Relaxed structures: Al5PAs2Sb2

One point defect at a time was put into Al5PAs2Sb2: Al vacancy (site 4 of 5); Sb-on-P antisite; Sb-on-As antisite (site 1 of 2). The perfect cell has 70 atoms. Its lattice was held, and the atoms relaxed.

A neutral Al vacancy (site 4 of 5) in Al5PAs2Sb2 (R3m), 70-atom cell, spin-polarized, relaxed in r2SCAN:
{"group": "R3", "cell": {"a": 10.913, "c": 50.69}, "sites": [["Al", "3a", 0, 0, 0.1117], ["Al", "3a", 0, 0, 0.3087], ["Al", "3a", 0, 0, 0.5192], ["Al", "3a", 0, 0, 0.7151], ["Al", "9b", 0.038, 0.2374, 0.5833], ["Al", "9b", 0.0464, 0.2376, 0.1862], ["Al", "9b", 0.0478, 0.2397, 0.9726], ["Al", "9b", 0.048, 0.2374, 0.7788], ["Al", "9b", 0.048, 0.2383, 0.3819], ["Al", "9b", 0.1408, 0.7129, 0.3083], ["Al", "9b", 0.1417, 0.714, 0.112], ["Al", "9b", 0.1428, 0.715, 0.5208], ["Al", "9b", 0.1434, 0.7143, 0.7146], ["Al", "9b", 0.147, 0.7183, 0.9166], ["As", "3a", 0, 0, 0.0635], ["As", "3a", 0, 0, 0.8676], ["As", "9b", 0.0456, 0.2361, 0.5341], ["As", "9b", 0.0482, 0.2382, 0.7304], ["As", "9b", 0.1422, 0.7145, 0.0637], ["As", "9b", 0.1428, 0.7125, 0.8675], ["P", "3a", 0, 0, 0.2624], ["P", "9b", 0.0496, 0.2478, 0.9272], ["P", "9b", 0.1374, 0.7062, 0.262], ["Sb", "3a", 0, 0, 0.4663], ["Sb", "3a", 0, 0, 0.6628], ["Sb", "9b", 0.0468, 0.2392, 0.3297], ["Sb", "9b", 0.0472, 0.2377, 0.1332], ["Sb", "9b", 0.1435, 0.7146, 0.4673], ["Sb", "9b", 0.1459, 0.7134, 0.6621]]}

A neutral Al vacancy (site 4 of 5) in Al5PAs2Sb2 (R3m), 70-atom cell, spin-polarized, relaxed in PBEsol:
{"group": "R3", "cell": {"a": 10.891, "c": 50.581}, "sites": [["Al", "3a", 0, 0, 0.0227], ["Al", "3a", 0, 0, 0.2334], ["Al", "3a", 0, 0, 0.4293], ["Al", "3a", 0, 0, 0.8261], ["Al", "9b", 0.0373, 0.2369, 0.2974], ["Al", "9b", 0.0468, 0.238, 0.9005], ["Al", "9b", 0.0472, 0.2389, 0.6863], ["Al", "9b", 0.0474, 0.2382, 0.0962], ["Al", "9b", 0.0477, 0.2367, 0.4932], ["Al", "9b", 0.1402, 0.7128, 0.8265], ["Al", "9b", 0.1408, 0.7131, 0.0223], ["Al", "9b", 0.1434, 0.7143, 0.4288], ["Al", "9b", 0.147, 0.7183, 0.6307], ["Al", "9b", 0.1487, 0.7134, 0.2359], ["As", "3a", 0, 0, 0.5872], ["As", "3a", 0, 0, 0.7777], ["As", "9b", 0.0468, 0.2369, 0.2483], ["As", "9b", 0.0482, 0.2382, 0.4446], ["As", "9b", 0.1417, 0.7139, 0.7779], ["As", "9b", 0.1422, 0.713, 0.5816], ["P", "3a", 0, 0, 0.9764], ["P", "9b", 0.0487, 0.2442, 0.6407], ["P", "9b", 0.1367, 0.7056, 0.9759], ["Sb", "3a", 0, 0, 0.1805], ["Sb", "3a", 0, 0, 0.3769], ["Sb", "9b", 0.0461, 0.2394, 0.0438], ["Sb", "9b", 0.0473, 0.238, 0.8475], ["Sb", "9b", 0.1443, 0.7143, 0.1822], ["Sb", "9b", 0.146, 0.7128, 0.3763]]}

A neutral Sb-on-P antisite in Al5PAs2Sb2 (R3m), 70-atom cell, relaxed in r2SCAN:
{"group": "R3", "cell": {"a": 10.913, "c": 50.69}, "sites": [["Al", "3a", 0, 0, 0.144], ["Al", "3a", 0, 0, 0.344], ["Al", "3a", 0, 0, 0.5409], ["Al", "3a", 0, 0, 0.7428], ["Al", "3a", 0, 0, 0.9468], ["Al", "9b", 0.0439, 0.2359, 0.0105], ["Al", "9b", 0.0475, 0.2378, 0.4044], ["Al", "9b", 0.048, 0.2382, 0.6136], ["Al", "9b", 0.0483, 0.2407, 0.8112], ["Al", "9b", 0.0497, 0.239, 0.2077], ["Al", "9b", 0.1287, 0.7188, 0.3431], ["Al", "9b", 0.1418, 0.7127, 0.7378], ["Al", "9b", 0.1424, 0.7133, 0.1439], ["Al", "9b", 0.1432, 0.7148, 0.5409], ["Al", "9b", 0.1451, 0.7163, 0.9463], ["As", "3a", 0, 0, 0.2953], ["As", "3a", 0, 0, 0.4924], ["As", "9b", 0.0467, 0.2376, 0.962], ["As", "9b", 0.0498, 0.2384, 0.1593], ["As", "9b", 0.1403, 0.7153, 0.2947], ["As", "9b", 0.1433, 0.7145, 0.4924], ["P", "9b", 0.0433, 0.2337, 0.3575], ["P", "9b", 0.1424, 0.7088, 0.6909], ["Sb", "3a", 0, 0, 0.0915], ["Sb", "3a", 0, 0, 0.6914], ["Sb", "3a", 0, 0, 0.8944], ["Sb", "9b", 0.0476, 0.2377, 0.5612], ["Sb", "9b", 0.0493, 0.2439, 0.7591], ["Sb", "9b", 0.1431, 0.7138, 0.0915], ["Sb", "9b", 0.1442, 0.7164, 0.8942]]}

A neutral Sb-on-P antisite in Al5PAs2Sb2 (R3m), 70-atom cell, relaxed in PBEsol:
{"group": "R3", "cell": {"a": 10.891, "c": 50.581}, "sites": [["Al", "3a", 0, 0, 0.0897], ["Al", "3a", 0, 0, 0.2868], ["Al", "3a", 0, 0, 0.4869], ["Al", "3a", 0, 0, 0.6837], ["Al", "3a", 0, 0, 0.8857], ["Al", "9b", 0.0436, 0.2357, 0.1535], ["Al", "9b", 0.0477, 0.2379, 0.5471], ["Al", "9b", 0.048, 0.2382, 0.7565], ["Al", "9b", 0.0484, 0.2409, 0.9541], ["Al", "9b", 0.0502, 0.2393, 0.3505], ["Al", "9b", 0.1285, 0.719, 0.486], ["Al", "9b", 0.1417, 0.7125, 0.8806], ["Al", "9b", 0.1423, 0.7132, 0.2868], ["Al", "9b", 0.1433, 0.7149, 0.6837], ["Al", "9b", 0.1451, 0.7164, 0.0892], ["As", "3a", 0, 0, 0.4382], ["As", "3a", 0, 0, 0.6352], ["As", "9b", 0.0468, 0.2376, 0.1049], ["As", "9b", 0.05, 0.2384, 0.3021], ["As", "9b", 0.1403, 0.7153, 0.4376], ["As", "9b", 0.1434, 0.7146, 0.6352], ["P", "9b", 0.0429, 0.2336, 0.5003], ["P", "9b", 0.1424, 0.7086, 0.8337], ["Sb", "3a", 0, 0, 0.0373], ["Sb", "3a", 0, 0, 0.2343], ["Sb", "3a", 0, 0, 0.8343], ["Sb", "9b", 0.0476, 0.2376, 0.7042], ["Sb", "9b", 0.0495, 0.2444, 0.902], ["Sb", "9b", 0.1433, 0.7139, 0.2343], ["Sb", "9b", 0.1444, 0.7168, 0.0371]]}

A neutral Sb-on-As antisite (site 1 of 2) in Al5PAs2Sb2 (R3m), 70-atom cell, relaxed in r2SCAN:
{"group": "R3", "cell": {"a": 10.913, "c": 50.69}, "sites": [["Al", "3a", 0, 0, 0.1663], ["Al", "3a", 0, 0, 0.3756], ["Al", "3a", 0, 0, 0.5724], ["Al", "3a", 0, 0, 0.7727], ["Al", "3a", 0, 0, 0.9728], ["Al", "9b", 0.0442, 0.2362, 0.239], ["Al", "9b", 0.0476, 0.238, 0.6362], ["Al", "9b", 0.0479, 0.2384, 0.833], ["Al", "9b", 0.0481, 0.2397, 0.0426], ["Al", "9b", 0.0486, 0.2384, 0.4393], ["Al", "9b", 0.1325, 0.7178, 0.5716], ["Al", "9b", 0.1421, 0.7132, 0.9695], ["Al", "9b", 0.1426, 0.7136, 0.3756], ["Al", "9b", 0.1429, 0.7143, 0.7727], ["Al", "9b", 0.1445, 0.7158, 0.166], ["As", "3a", 0, 0, 0.7241], ["As", "9b", 0.044, 0.235, 0.5876], ["As", "9b", 0.049, 0.2383, 0.3909], ["As", "9b", 0.1423, 0.7101, 0.921], ["As", "9b", 0.1431, 0.7144, 0.7241], ["P", "3a", 0, 0, 0.1195], ["P", "9b", 0.0476, 0.2379, 0.7862], ["P", "9b", 0.1438, 0.7155, 0.1193], ["Sb", "3a", 0, 0, 0.3231], ["Sb", "3a", 0, 0, 0.52], ["Sb", "3a", 0, 0, 0.9211], ["Sb", "9b", 0.0473, 0.2378, 0.1866], ["Sb", "9b", 0.0487, 0.2419, 0.9904], ["Sb", "9b", 0.1413, 0.7149, 0.5194], ["Sb", "9b", 0.1431, 0.714, 0.3231]]}

A neutral Sb-on-As antisite (site 1 of 2) in Al5PAs2Sb2 (R3m), 70-atom cell, relaxed in PBEsol:
{"group": "R3", "cell": {"a": 10.891, "c": 50.581}, "sites": [["Al", "3a", 0, 0, 0.1438], ["Al", "3a", 0, 0, 0.3443], ["Al", "3a", 0, 0, 0.5443], ["Al", "3a", 0, 0, 0.7376], ["Al", "3a", 0, 0, 0.947], ["Al", "9b", 0.0439, 0.236, 0.8104], ["Al", "9b", 0.0477, 0.2381, 0.2076], ["Al", "9b", 0.048, 0.2385, 0.4043], ["Al", "9b", 0.0481, 0.2398, 0.6141], ["Al", "9b", 0.0488, 0.2385, 0.0109], ["Al", "9b", 0.1326, 0.718, 0.143], ["Al", "9b", 0.142, 0.7131, 0.541], ["Al", "9b", 0.1426, 0.7136, 0.947], ["Al", "9b", 0.1429, 0.7143, 0.3442], ["Al", "9b", 0.1446, 0.7158, 0.7373], ["As", "3a", 0, 0, 0.2956], ["As", "9b", 0.0437, 0.235, 0.159], ["As", "9b", 0.0492, 0.2383, 0.9624], ["As", "9b", 0.1422, 0.7099, 0.4924], ["As", "9b", 0.1432, 0.7144, 0.2956], ["P", "3a", 0, 0, 0.6908], ["P", "9b", 0.0476, 0.2379, 0.3575], ["P", "9b", 0.1439, 0.7156, 0.6906], ["Sb", "3a", 0, 0, 0.0914], ["Sb", "3a", 0, 0, 0.4925], ["Sb", "3a", 0, 0, 0.8946], ["Sb", "9b", 0.0474, 0.2378, 0.7581], ["Sb", "9b", 0.0488, 0.2421, 0.562], ["Sb", "9b", 0.1414, 0.715, 0.0908], ["Sb", "9b", 0.1432, 0.714, 0.8946]]}
